Relaxed structures: C3H20Cl2N2O5Pt

Hydrostatic pressure was applied to C3H20Cl2N2O5Pt. The atoms and the lattice relaxed at each pressure.

C3H20Cl2N2O5Pt (P-1), relaxed in r2SCAN+D3(BJ) (our DFT code) (doubtful: two programs disagree under rVV10):
{"group": "P-1", "cell": {"a": 6.302, "b": 7.661, "c": 13.11, "alpha": 97.8, "beta": 103.6, "gamma": 103.64}, "sites": [["C", "2i", 0.0057, 0.1775, 0.3686], ["C", "2i", 0.3798, 0.139, 0.3878], ["C", "2i", 0.4242, 0.2057, 0.7706], ["Cl", "2i", 0.136, 0.6427, 0.3833], ["Cl", "2i", 0.4677, 0.2919, 0.1872], ["H", "2i", 0.0101, 0.9061, 0.5709], ["H", "2i", 0.0567, 0.9105, 0.7107], ["H", "2i", 0.0862, 0.229, 0.9053], ["H", "2i", 0.0905, 0.7232, 0.6243], ["H", "2i", 0.1154, 0.6368, 0.7837], ["H", "2i", 0.1207, 0.9144, 0.0859], ["H", "2i", 0.1418, 0.5422, 0.9203], ["H", "2i", 0.1481, 0.8535, 0.916], ["H", "2i", 0.2284, 0.7231, 0.1901], ["H", "2i", 0.2808, 0.4556, 0.6307], ["H", "2i", 0.2888, 0.2713, 0.7704], ["H", "2i", 0.3061, 0.3554, 0.4636], ["H", "2i", 0.3162, 0.0419, 0.3117], ["H", "2i", 0.3257, 0.5859, 0.1184], ["H", "2i", 0.3587, 0.0666, 0.4525], ["H", "2i", 0.3838, 0.8832, 0.9937], ["H", "2i", 0.3897, 0.545, 0.9373], ["H", "2i", 0.3981, 0.1321, 0.6899], ["H", "2i", 0.4193, 0.1103, 0.8254], ["H", "2i", 0.4421, 0.7896, 0.5972], ["N", "2i", 0.247, 0.2737, 0.387], ["N", "2i", 0.3537, 0.6556, 0.1952], ["O", "2i", 0.0035, 0.645, 0.8223], ["O", "2i", 0.0491, 0.8648, 0.1384], ["O", "2i", 0.2619, 0.5002, 0.965], ["O", "2i", 0.2624, 0.9406, 0.9774], ["O", "2i", 0.3977, 0.425, 0.6015], ["Pt", "2i", 0.3022, 0.4628, 0.2885]]}

C3H20Cl2N2O5Pt (P-1), relaxed in rVV10 (our DFT code) (doubtful: two programs disagree under rVV10):
{"group": "P-1", "cell": {"a": 6.345, "b": 7.693, "c": 13.164, "alpha": 97.61, "beta": 103.41, "gamma": 104.13}, "sites": [["C", "2i", 0.0048, 0.1699, 0.3703], ["C", "2i", 0.3808, 0.1344, 0.3878], ["C", "2i", 0.4239, 0.2024, 0.7721], ["Cl", "2i", 0.1324, 0.6414, 0.3852], ["Cl", "2i", 0.4653, 0.2889, 0.1844], ["H", "2i", 0.0106, 0.9159, 0.5697], ["H", "2i", 0.0586, 0.9169, 0.7095], ["H", "2i", 0.0893, 0.234, 0.9045], ["H", "2i", 0.0912, 0.7311, 0.6211], ["H", "2i", 0.1164, 0.9146, 0.0855], ["H", "2i", 0.1224, 0.643, 0.7836], ["H", "2i", 0.1423, 0.5436, 0.9195], ["H", "2i", 0.149, 0.8572, 0.9163], ["H", "2i", 0.2268, 0.7248, 0.1887], ["H", "2i", 0.2762, 0.4528, 0.6314], ["H", "2i", 0.2882, 0.2672, 0.7717], ["H", "2i", 0.3065, 0.3504, 0.4652], ["H", "2i", 0.3186, 0.0394, 0.3107], ["H", "2i", 0.3249, 0.5879, 0.1163], ["H", "2i", 0.3587, 0.0581, 0.4513], ["H", "2i", 0.3831, 0.8876, 0.9971], ["H", "2i", 0.3908, 0.5452, 0.937], ["H", "2i", 0.3987, 0.1288, 0.6913], ["H", "2i", 0.4179, 0.1063, 0.8269], ["H", "2i", 0.4407, 0.7918, 0.5963], ["N", "2i", 0.2468, 0.2683, 0.3883], ["N", "2i", 0.3526, 0.6577, 0.1935], ["O", "2i", 0.0099, 0.6495, 0.8229], ["O", "2i", 0.0448, 0.8641, 0.1389], ["O", "2i", 0.2609, 0.4992, 0.9645], ["O", "2i", 0.2617, 0.9451, 0.9791], ["O", "2i", 0.394, 0.422, 0.6021], ["Pt", "2i", 0.3009, 0.4613, 0.2882]]}

C3H20Cl2N2O5Pt (P-1), relaxed in r2SCAN+rVV10 (our DFT code):
{"group": "P-1", "cell": {"a": 6.28, "b": 7.617, "c": 13.078, "alpha": 97.86, "beta": 103.51, "gamma": 103.42}, "sites": [["C", "2i", 0.0049, 0.1769, 0.3684], ["C", "2i", 0.3804, 0.1375, 0.3879], ["C", "2i", 0.4231, 0.2055, 0.7711], ["Cl", "2i", 0.1352, 0.6443, 0.3837], ["Cl", "2i", 0.4678, 0.2906, 0.1865], ["H", "2i", 0.0113, 0.907, 0.5708], ["H", "2i", 0.0571, 0.9116, 0.7111], ["H", "2i", 0.0873, 0.226, 0.905], ["H", "2i", 0.092, 0.7228, 0.6246], ["H", "2i", 0.1159, 0.6364, 0.7836], ["H", "2i", 0.1212, 0.9173, 0.0862], ["H", "2i", 0.1401, 0.541, 0.9206], ["H", "2i", 0.1472, 0.8543, 0.9158], ["H", "2i", 0.2278, 0.7243, 0.19], ["H", "2i", 0.2794, 0.4557, 0.6308], ["H", "2i", 0.2869, 0.2717, 0.7708], ["H", "2i", 0.306, 0.3557, 0.4639], ["H", "2i", 0.3166, 0.0397, 0.3116], ["H", "2i", 0.3261, 0.5861, 0.1178], ["H", "2i", 0.3594, 0.0651, 0.4531], ["H", "2i", 0.3841, 0.8833, 0.9934], ["H", "2i", 0.3892, 0.5439, 0.9373], ["H", "2i", 0.3975, 0.1316, 0.69], ["H", "2i", 0.4179, 0.1092, 0.8259], ["H", "2i", 0.441, 0.791, 0.5973], ["N", "2i", 0.2469, 0.2733, 0.3871], ["N", "2i", 0.3538, 0.6562, 0.1949], ["O", "2i", 0.0033, 0.6447, 0.8223], ["O", "2i", 0.0486, 0.8678, 0.1388], ["O", "2i", 0.2611, 0.4987, 0.9652], ["O", "2i", 0.2622, 0.9415, 0.9773], ["O", "2i", 0.3971, 0.4251, 0.6015], ["Pt", "2i", 0.3024, 0.4627, 0.2884]]}

C3H20Cl2N2O5Pt (P-1), at 0.5 GPa, relaxed in r2SCAN+D3(BJ) (our DFT code) (doubtful: two programs disagree under rVV10):
{"group": "P-1", "cell": {"a": 6.245, "b": 7.522, "c": 13.007, "alpha": 97.71, "beta": 103.26, "gamma": 103.33}, "sites": [["C", "2i", 0.0028, 0.1718, 0.3692], ["C", "2i", 0.3805, 0.1334, 0.3897], ["C", "2i", 0.4225, 0.2045, 0.7719], ["Cl", "2i", 0.1312, 0.6431, 0.384], ["Cl", "2i", 0.4692, 0.2874, 0.1868], ["H", "2i", 0.0139, 0.9149, 0.5706], ["H", "2i", 0.0578, 0.9159, 0.7107], ["H", "2i", 0.0877, 0.2247, 0.9043], ["H", "2i", 0.095, 0.7273, 0.623], ["H", "2i", 0.1182, 0.6394, 0.7834], ["H", "2i", 0.1208, 0.9204, 0.0867], ["H", "2i", 0.1395, 0.5404, 0.9198], ["H", "2i", 0.148, 0.8552, 0.9158], ["H", "2i", 0.2275, 0.7267, 0.1898], ["H", "2i", 0.2792, 0.4559, 0.6314], ["H", "2i", 0.2867, 0.2725, 0.772], ["H", "2i", 0.3036, 0.3529, 0.4651], ["H", "2i", 0.3196, 0.0358, 0.3131], ["H", "2i", 0.3251, 0.5865, 0.1171], ["H", "2i", 0.3569, 0.0585, 0.4542], ["H", "2i", 0.3837, 0.8824, 0.9944], ["H", "2i", 0.3893, 0.5433, 0.937], ["H", "2i", 0.3966, 0.1304, 0.6905], ["H", "2i", 0.4157, 0.1066, 0.8266], ["H", "2i", 0.4404, 0.7937, 0.5944], ["N", "2i", 0.2452, 0.2698, 0.3882], ["N", "2i", 0.3533, 0.657, 0.1944], ["O", "2i", 0.0047, 0.6465, 0.8223], ["O", "2i", 0.0473, 0.8707, 0.1396], ["O", "2i", 0.2601, 0.4967, 0.9646], ["O", "2i", 0.2629, 0.9425, 0.9775], ["O", "2i", 0.3976, 0.4256, 0.6016], ["Pt", "2i", 0.3014, 0.4613, 0.2886]]}

C3H20Cl2N2O5Pt (P-1), at 0.5 GPa, relaxed in rVV10 (our DFT code) (doubtful: two programs disagree under rVV10):
{"group": "P-1", "cell": {"a": 6.301, "b": 7.576, "c": 13.058, "alpha": 97.5, "beta": 103.15, "gamma": 103.74}, "sites": [["C", "2i", 0.0025, 0.166, 0.3711], ["C", "2i", 0.3806, 0.1285, 0.3895], ["C", "2i", 0.4224, 0.2015, 0.7725], ["Cl", "2i", 0.1298, 0.6422, 0.3858], ["Cl", "2i", 0.4663, 0.283, 0.1841], ["H", "2i", 0.0142, 0.9223, 0.569], ["H", "2i", 0.0592, 0.9205, 0.7093], ["H", "2i", 0.0902, 0.23, 0.9037], ["H", "2i", 0.0943, 0.7333, 0.62], ["H", "2i", 0.1176, 0.9189, 0.0866], ["H", "2i", 0.1237, 0.6448, 0.7839], ["H", "2i", 0.1409, 0.5412, 0.9189], ["H", "2i", 0.1485, 0.8581, 0.9164], ["H", "2i", 0.227, 0.7274, 0.1882], ["H", "2i", 0.2752, 0.4541, 0.632], ["H", "2i", 0.2864, 0.2685, 0.7724], ["H", "2i", 0.304, 0.3479, 0.4666], ["H", "2i", 0.3199, 0.0327, 0.3121], ["H", "2i", 0.3255, 0.5882, 0.115], ["H", "2i", 0.3569, 0.0509, 0.4534], ["H", "2i", 0.3833, 0.8865, 0.9975], ["H", "2i", 0.3911, 0.5441, 0.9367], ["H", "2i", 0.3977, 0.1283, 0.6909], ["H", "2i", 0.4152, 0.1029, 0.8272], ["H", "2i", 0.4403, 0.7973, 0.5942], ["N", "2i", 0.2453, 0.2646, 0.3894], ["N", "2i", 0.3533, 0.6584, 0.1928], ["O", "2i", 0.0097, 0.6501, 0.8235], ["O", "2i", 0.044, 0.8683, 0.1402], ["O", "2i", 0.2604, 0.4956, 0.964], ["O", "2i", 0.2618, 0.9461, 0.9794], ["O", "2i", 0.3947, 0.4256, 0.6018], ["Pt", "2i", 0.3003, 0.4595, 0.2881]]}

C3H20Cl2N2O5Pt (P-1), at 0.5 GPa, relaxed in r2SCAN+rVV10 (our DFT code):
{"group": "P-1", "cell": {"a": 6.239, "b": 7.499, "c": 12.975, "alpha": 97.76, "beta": 103.18, "gamma": 103.15}, "sites": [["C", "2i", 0.003, 0.1722, 0.3691], ["C", "2i", 0.3809, 0.1327, 0.39], ["C", "2i", 0.4216, 0.2041, 0.7721], ["Cl", "2i", 0.1308, 0.6446, 0.384], ["Cl", "2i", 0.4707, 0.2865, 0.1866], ["H", "2i", 0.0143, 0.9146, 0.5703], ["H", "2i", 0.0567, 0.916, 0.711], ["H", "2i", 0.0877, 0.2221, 0.9041], ["H", "2i", 0.0954, 0.7264, 0.6234], ["H", "2i", 0.1173, 0.6383, 0.7837], ["H", "2i", 0.122, 0.9222, 0.087], ["H", "2i", 0.1384, 0.5387, 0.9198], ["H", "2i", 0.1473, 0.8554, 0.9155], ["H", "2i", 0.2284, 0.7284, 0.1896], ["H", "2i", 0.2791, 0.4564, 0.6315], ["H", "2i", 0.2858, 0.2731, 0.7722], ["H", "2i", 0.3032, 0.3535, 0.4655], ["H", "2i", 0.3199, 0.0343, 0.3134], ["H", "2i", 0.3255, 0.5869, 0.1164], ["H", "2i", 0.3575, 0.0582, 0.4551], ["H", "2i", 0.3836, 0.8817, 0.9939], ["H", "2i", 0.3885, 0.5418, 0.9366], ["H", "2i", 0.3957, 0.1297, 0.6904], ["H", "2i", 0.4148, 0.1058, 0.827], ["H", "2i", 0.4399, 0.7944, 0.5943], ["N", "2i", 0.2454, 0.27, 0.3883], ["N", "2i", 0.3541, 0.6578, 0.1941], ["O", "2i", 0.0033, 0.6456, 0.8227], ["O", "2i", 0.0478, 0.8727, 0.14], ["O", "2i", 0.2596, 0.4949, 0.9646], ["O", "2i", 0.2628, 0.9426, 0.9773], ["O", "2i", 0.3979, 0.4261, 0.6016], ["Pt", "2i", 0.3018, 0.4615, 0.2885]]}

C3H20Cl2N2O5Pt (P-1), at 0.5 GPa, relaxed in HSE06+D3(BJ) (our DFT code):
{"group": "P-1", "cell": {"a": 6.272, "b": 7.652, "c": 12.992, "alpha": 97.17, "beta": 103.83, "gamma": 104.14}, "sites": [["C", "2i", 0.0053, 0.1727, 0.3702], ["C", "2i", 0.3793, 0.1368, 0.3896], ["C", "2i", 0.4231, 0.2083, 0.7697], ["Cl", "2i", 0.1337, 0.6361, 0.3836], ["Cl", "2i", 0.4663, 0.292, 0.1888], ["H", "2i", 0.0104, 0.9123, 0.569], ["H", "2i", 0.0591, 0.9147, 0.7096], ["H", "2i", 0.0871, 0.2362, 0.9044], ["H", "2i", 0.0921, 0.7292, 0.6224], ["H", "2i", 0.1171, 0.6426, 0.7823], ["H", "2i", 0.1195, 0.91, 0.0861], ["H", "2i", 0.1415, 0.5451, 0.9194], ["H", "2i", 0.146, 0.8536, 0.9158], ["H", "2i", 0.2284, 0.7205, 0.1905], ["H", "2i", 0.2798, 0.4557, 0.6304], ["H", "2i", 0.2863, 0.2722, 0.7689], ["H", "2i", 0.3065, 0.3509, 0.4656], ["H", "2i", 0.3165, 0.0406, 0.3129], ["H", "2i", 0.3258, 0.585, 0.1188], ["H", "2i", 0.3571, 0.0624, 0.4543], ["H", "2i", 0.3829, 0.8852, 0.9947], ["H", "2i", 0.3902, 0.5472, 0.9373], ["H", "2i", 0.3964, 0.135, 0.6885], ["H", "2i", 0.4172, 0.1118, 0.8247], ["H", "2i", 0.4409, 0.7913, 0.5945], ["N", "2i", 0.2466, 0.27, 0.3884], ["N", "2i", 0.3539, 0.6532, 0.1961], ["O", "2i", 0.0043, 0.648, 0.8207], ["O", "2i", 0.0483, 0.8588, 0.1389], ["O", "2i", 0.2598, 0.9404, 0.9778], ["O", "2i", 0.2609, 0.5023, 0.9646], ["O", "2i", 0.3979, 0.4281, 0.6013], ["Pt", "2i", 0.3016, 0.4599, 0.2895]]}

C3H20Cl2N2O5Pt (P-1), at 0.5 GPa, relaxed in LDA (SIESTA):
{"group": "P-1", "cell": {"a": 6.021, "b": 7.328, "c": 12.354, "alpha": 97.19, "beta": 103.78, "gamma": 103.31}, "sites": [["C", "2i", 0.0061, 0.8389, 0.6337], ["C", "2i", 0.3809, 0.1214, 0.3879], ["C", "2i", 0.4165, 0.2018, 0.7738], ["Cl", "2i", 0.1198, 0.6401, 0.3842], ["Cl", "2i", 0.4729, 0.2827, 0.1801], ["H", "2i", 0.0271, 0.9328, 0.5688], ["H", "2i", 0.0666, 0.9326, 0.7206], ["H", "2i", 0.0922, 0.2448, 0.9069], ["H", "2i", 0.1149, 0.734, 0.6273], ["H", "2i", 0.129, 0.5409, 0.9111], ["H", "2i", 0.1294, 0.9122, 0.0775], ["H", "2i", 0.1406, 0.6535, 0.7857], ["H", "2i", 0.1447, 0.8404, 0.9144], ["H", "2i", 0.2164, 0.738, 0.1787], ["H", "2i", 0.2575, 0.452, 0.631], ["H", "2i", 0.2661, 0.2703, 0.7698], ["H", "2i", 0.3089, 0.3482, 0.476], ["H", "2i", 0.3115, 0.0208, 0.3034], ["H", "2i", 0.3231, 0.5843, 0.102], ["H", "2i", 0.3551, 0.037, 0.4565], ["H", "2i", 0.3921, 0.5293, 0.9317], ["H", "2i", 0.3932, 0.1238, 0.6859], ["H", "2i", 0.4026, 0.0957, 0.8326], ["H", "2i", 0.4036, 0.8893, 0.0037], ["H", "2i", 0.4258, 0.8029, 0.5939], ["N", "2i", 0.2444, 0.2628, 0.3891], ["N", "2i", 0.3518, 0.6576, 0.1871], ["O", "2i", 0.0182, 0.6516, 0.8287], ["O", "2i", 0.0498, 0.8644, 0.1376], ["O", "2i", 0.2516, 0.4816, 0.9606], ["O", "2i", 0.2641, 0.9413, 0.9819], ["O", "2i", 0.3905, 0.4296, 0.6005], ["Pt", "2i", 0.2996, 0.4581, 0.2855]]}

C3H20Cl2N2O5Pt (P-1), at 1 GPa, relaxed in r2SCAN+D3(BJ) (our DFT code) (doubtful: two programs disagree under rVV10):
{"group": "P-1", "cell": {"a": 6.209, "b": 7.421, "c": 12.896, "alpha": 97.65, "beta": 102.98, "gamma": 102.99}, "sites": [["C", "2i", 0.0009, 0.169, 0.3694], ["C", "2i", 0.3807, 0.1296, 0.3915], ["C", "2i", 0.4196, 0.2037, 0.7728], ["Cl", "2i", 0.1282, 0.645, 0.3843], ["Cl", "2i", 0.4719, 0.284, 0.1866], ["H", "2i", 0.0174, 0.9195, 0.5702], ["H", "2i", 0.057, 0.9191, 0.7111], ["H", "2i", 0.0877, 0.2199, 0.9036], ["H", "2i", 0.0989, 0.7292, 0.6233], ["H", "2i", 0.1189, 0.64, 0.7839], ["H", "2i", 0.1229, 0.9246, 0.0873], ["H", "2i", 0.1377, 0.5373, 0.9196], ["H", "2i", 0.1471, 0.8562, 0.9157], ["H", "2i", 0.2293, 0.7308, 0.1893], ["H", "2i", 0.2785, 0.4565, 0.6323], ["H", "2i", 0.2842, 0.2743, 0.7728], ["H", "2i", 0.3003, 0.3521, 0.4663], ["H", "2i", 0.3222, 0.0306, 0.3148], ["H", "2i", 0.3263, 0.5874, 0.1155], ["H", "2i", 0.3559, 0.0542, 0.4567], ["H", "2i", 0.3841, 0.8817, 0.9939], ["H", "2i", 0.3881, 0.5406, 0.9362], ["H", "2i", 0.3941, 0.1289, 0.6909], ["H", "2i", 0.4115, 0.1044, 0.8279], ["H", "2i", 0.4398, 0.7965, 0.592], ["N", "2i", 0.2438, 0.2678, 0.3891], ["N", "2i", 0.355, 0.6587, 0.1934], ["O", "2i", 0.004, 0.6462, 0.8231], ["O", "2i", 0.0476, 0.8754, 0.1406], ["O", "2i", 0.259, 0.4923, 0.9643], ["O", "2i", 0.2633, 0.9438, 0.9773], ["O", "2i", 0.3981, 0.4271, 0.6018], ["Pt", "2i", 0.3012, 0.4607, 0.2884]]}

C3H20Cl2N2O5Pt (P-1), at 1 GPa, relaxed in rVV10 (our DFT code) (doubtful: two programs disagree under rVV10):
{"group": "P-1", "cell": {"a": 6.256, "b": 7.481, "c": 12.96, "alpha": 97.43, "beta": 102.89, "gamma": 103.36}, "sites": [["C", "2i", 0.0005, 0.8374, 0.6291], ["C", "2i", 0.3806, 0.1248, 0.3912], ["C", "2i", 0.4201, 0.2009, 0.7731], ["Cl", "2i", 0.1272, 0.644, 0.3864], ["Cl", "2i", 0.4688, 0.2798, 0.1842], ["H", "2i", 0.0185, 0.9276, 0.5691], ["H", "2i", 0.0602, 0.9238, 0.71], ["H", "2i", 0.0905, 0.2257, 0.9032], ["H", "2i", 0.0987, 0.7354, 0.6202], ["H", "2i", 0.1193, 0.9231, 0.087], ["H", "2i", 0.1256, 0.6459, 0.7837], ["H", "2i", 0.1391, 0.5389, 0.9187], ["H", "2i", 0.1486, 0.8584, 0.9161], ["H", "2i", 0.2279, 0.7307, 0.1883], ["H", "2i", 0.2733, 0.4542, 0.6326], ["H", "2i", 0.2839, 0.2701, 0.7729], ["H", "2i", 0.3009, 0.3466, 0.4676], ["H", "2i", 0.3219, 0.0281, 0.3136], ["H", "2i", 0.3267, 0.5888, 0.1141], ["H", "2i", 0.3552, 0.0462, 0.4554], ["H", "2i", 0.3847, 0.8852, 0.9969], ["H", "2i", 0.3906, 0.542, 0.9361], ["H", "2i", 0.3962, 0.1273, 0.6911], ["H", "2i", 0.4112, 0.1009, 0.8281], ["H", "2i", 0.4397, 0.8003, 0.5919], ["N", "2i", 0.2431, 0.2621, 0.3901], ["N", "2i", 0.3545, 0.6596, 0.1923], ["O", "2i", 0.0101, 0.6502, 0.8236], ["O", "2i", 0.044, 0.8728, 0.141], ["O", "2i", 0.2594, 0.492, 0.9638], ["O", "2i", 0.263, 0.9466, 0.9791], ["O", "2i", 0.394, 0.427, 0.6017], ["Pt", "2i", 0.3002, 0.4586, 0.2883]]}

C3H20Cl2N2O5Pt (P-1), at 1 GPa, relaxed in HSE06+D3(BJ) (our DFT code):
{"group": "P-1", "cell": {"a": 6.225, "b": 7.518, "c": 12.89, "alpha": 97.27, "beta": 103.56, "gamma": 103.58}, "sites": [["C", "2i", 0.0032, 0.1693, 0.3703], ["C", "2i", 0.3802, 0.1317, 0.3914], ["C", "2i", 0.4204, 0.2068, 0.7707], ["Cl", "2i", 0.1315, 0.639, 0.3841], ["Cl", "2i", 0.4695, 0.287, 0.1882], ["H", "2i", 0.0139, 0.9176, 0.5688], ["H", "2i", 0.0582, 0.9187, 0.71], ["H", "2i", 0.0874, 0.2294, 0.904], ["H", "2i", 0.0964, 0.7311, 0.6228], ["H", "2i", 0.1184, 0.6435, 0.7828], ["H", "2i", 0.1213, 0.9161, 0.0866], ["H", "2i", 0.1398, 0.5419, 0.9191], ["H", "2i", 0.1456, 0.8554, 0.9158], ["H", "2i", 0.2295, 0.725, 0.1901], ["H", "2i", 0.2777, 0.4557, 0.6315], ["H", "2i", 0.2836, 0.274, 0.7699], ["H", "2i", 0.3037, 0.35, 0.4668], ["H", "2i", 0.3199, 0.0338, 0.3144], ["H", "2i", 0.3265, 0.5858, 0.1171], ["H", "2i", 0.3564, 0.056, 0.4564], ["H", "2i", 0.3838, 0.8848, 0.9943], ["H", "2i", 0.3895, 0.5445, 0.9365], ["H", "2i", 0.3939, 0.1325, 0.6889], ["H", "2i", 0.4133, 0.1089, 0.8261], ["H", "2i", 0.4397, 0.7952, 0.592], ["N", "2i", 0.2455, 0.2674, 0.3892], ["N", "2i", 0.3554, 0.6552, 0.1951], ["O", "2i", 0.0041, 0.6484, 0.8214], ["O", "2i", 0.0483, 0.8658, 0.1399], ["O", "2i", 0.2601, 0.4977, 0.9642], ["O", "2i", 0.261, 0.9428, 0.9778], ["O", "2i", 0.3972, 0.4287, 0.6017], ["Pt", "2i", 0.3017, 0.4591, 0.2893]]}

C3H20Cl2N2O5Pt (P-1), at 1 GPa, relaxed in LDA (SIESTA):
{"group": "P-1", "cell": {"a": 5.998, "b": 7.249, "c": 12.297, "alpha": 97.15, "beta": 103.61, "gamma": 103.06}, "sites": [["C", "2i", 0.0077, 0.8417, 0.6346], ["C", "2i", 0.3816, 0.1189, 0.3889], ["C", "2i", 0.4142, 0.2012, 0.7748], ["Cl", "2i", 0.1189, 0.642, 0.3842], ["Cl", "2i", 0.4737, 0.28, 0.1796], ["H", "2i", 0.0302, 0.9366, 0.5694], ["H", "2i", 0.0651, 0.9361, 0.7216], ["H", "2i", 0.0909, 0.2399, 0.9062], ["H", "2i", 0.1182, 0.7361, 0.6289], ["H", "2i", 0.1273, 0.5379, 0.9107], ["H", "2i", 0.131, 0.9169, 0.0775], ["H", "2i", 0.1416, 0.6545, 0.7861], ["H", "2i", 0.1441, 0.8403, 0.914], ["H", "2i", 0.2175, 0.7412, 0.1786], ["H", "2i", 0.2567, 0.4509, 0.6318], ["H", "2i", 0.2647, 0.2726, 0.7699], ["H", "2i", 0.3069, 0.3476, 0.4763], ["H", "2i", 0.316, 0.0188, 0.3039], ["H", "2i", 0.3228, 0.5844, 0.1009], ["H", "2i", 0.3523, 0.0321, 0.4568], ["H", "2i", 0.3909, 0.5256, 0.9312], ["H", "2i", 0.3913, 0.1214, 0.6869], ["H", "2i", 0.3971, 0.0948, 0.8342], ["H", "2i", 0.404, 0.8884, 0.0032], ["H", "2i", 0.4247, 0.8043, 0.5911], ["N", "2i", 0.2431, 0.2611, 0.3893], ["N", "2i", 0.3528, 0.6589, 0.1863], ["O", "2i", 0.0183, 0.6512, 0.8292], ["O", "2i", 0.0508, 0.87, 0.1382], ["O", "2i", 0.2503, 0.4773, 0.9603], ["O", "2i", 0.2648, 0.942, 0.9811], ["O", "2i", 0.3907, 0.431, 0.6006], ["Pt", "2i", 0.2996, 0.4579, 0.2853]]}

C3H20Cl2N2O5Pt (P-1), at 1.5 GPa, relaxed in r2SCAN+D3(BJ) (our DFT code) (doubtful: two programs disagree under rVV10):
{"group": "P-1", "cell": {"a": 6.169, "b": 7.342, "c": 12.81, "alpha": 97.55, "beta": 102.75, "gamma": 102.67}, "sites": [["C", "2i", 0.0019, 0.8339, 0.6307], ["C", "2i", 0.3808, 0.1271, 0.3932], ["C", "2i", 0.4185, 0.2024, 0.7731], ["Cl", "2i", 0.1259, 0.6466, 0.3844], ["Cl", "2i", 0.4727, 0.2805, 0.1864], ["H", "2i", 0.0212, 0.9239, 0.5701], ["H", "2i", 0.0575, 0.922, 0.7116], ["H", "2i", 0.0875, 0.2159, 0.9029], ["H", "2i", 0.1029, 0.7312, 0.6234], ["H", "2i", 0.1206, 0.6416, 0.7839], ["H", "2i", 0.1248, 0.9288, 0.0878], ["H", "2i", 0.1355, 0.5355, 0.9194], ["H", "2i", 0.1479, 0.8562, 0.9159], ["H", "2i", 0.2296, 0.7339, 0.1892], ["H", "2i", 0.2773, 0.4568, 0.6326], ["H", "2i", 0.2828, 0.275, 0.7731], ["H", "2i", 0.2976, 0.351, 0.4672], ["H", "2i", 0.3242, 0.0274, 0.3163], ["H", "2i", 0.3267, 0.5881, 0.1146], ["H", "2i", 0.3544, 0.0509, 0.4587], ["H", "2i", 0.3861, 0.8806, 0.994], ["H", "2i", 0.3874, 0.5389, 0.9356], ["H", "2i", 0.3935, 0.1274, 0.6908], ["H", "2i", 0.4084, 0.1019, 0.8286], ["H", "2i", 0.4392, 0.7984, 0.5899], ["N", "2i", 0.2416, 0.2657, 0.3898], ["N", "2i", 0.3556, 0.66, 0.193], ["O", "2i", 0.0045, 0.647, 0.8234], ["O", "2i", 0.0478, 0.8798, 0.1414], ["O", "2i", 0.2578, 0.4894, 0.9641], ["O", "2i", 0.2647, 0.944, 0.9775], ["O", "2i", 0.3979, 0.4281, 0.6015], ["Pt", "2i", 0.3007, 0.46, 0.2886]]}

C3H20Cl2N2O5Pt (P-1), at 1.5 GPa, relaxed in rVV10 (our DFT code) (doubtful: two programs disagree under rVV10):
{"group": "P-1", "cell": {"a": 6.219, "b": 7.408, "c": 12.866, "alpha": 97.37, "beta": 102.62, "gamma": 103.07}, "sites": [["C", "2i", 0.0031, 0.8399, 0.6292], ["C", "2i", 0.3804, 0.1219, 0.3926], ["C", "2i", 0.418, 0.2004, 0.7735], ["Cl", "2i", 0.1251, 0.645, 0.3869], ["Cl", "2i", 0.47, 0.2767, 0.1839], ["H", "2i", 0.0223, 0.9317, 0.5692], ["H", "2i", 0.0606, 0.9263, 0.7106], ["H", "2i", 0.0911, 0.2219, 0.9025], ["H", "2i", 0.1027, 0.7372, 0.6205], ["H", "2i", 0.1204, 0.9266, 0.0875], ["H", "2i", 0.127, 0.6462, 0.7839], ["H", "2i", 0.1374, 0.5364, 0.9188], ["H", "2i", 0.1484, 0.858, 0.9161], ["H", "2i", 0.2283, 0.7334, 0.188], ["H", "2i", 0.2726, 0.4546, 0.6335], ["H", "2i", 0.2816, 0.2712, 0.7733], ["H", "2i", 0.2977, 0.3454, 0.4684], ["H", "2i", 0.3237, 0.0245, 0.3149], ["H", "2i", 0.3274, 0.5896, 0.113], ["H", "2i", 0.3537, 0.0426, 0.4572], ["H", "2i", 0.3857, 0.8839, 0.9967], ["H", "2i", 0.39, 0.5396, 0.9358], ["H", "2i", 0.3947, 0.1265, 0.6911], ["H", "2i", 0.4077, 0.099, 0.8287], ["H", "2i", 0.4395, 0.8025, 0.59], ["N", "2i", 0.2412, 0.2601, 0.3907], ["N", "2i", 0.3554, 0.6609, 0.1918], ["O", "2i", 0.0104, 0.6497, 0.8241], ["O", "2i", 0.0436, 0.8767, 0.1418], ["O", "2i", 0.2585, 0.4885, 0.9638], ["O", "2i", 0.2637, 0.9466, 0.979], ["O", "2i", 0.3944, 0.4288, 0.6017], ["Pt", "2i", 0.2997, 0.4578, 0.2882]]}
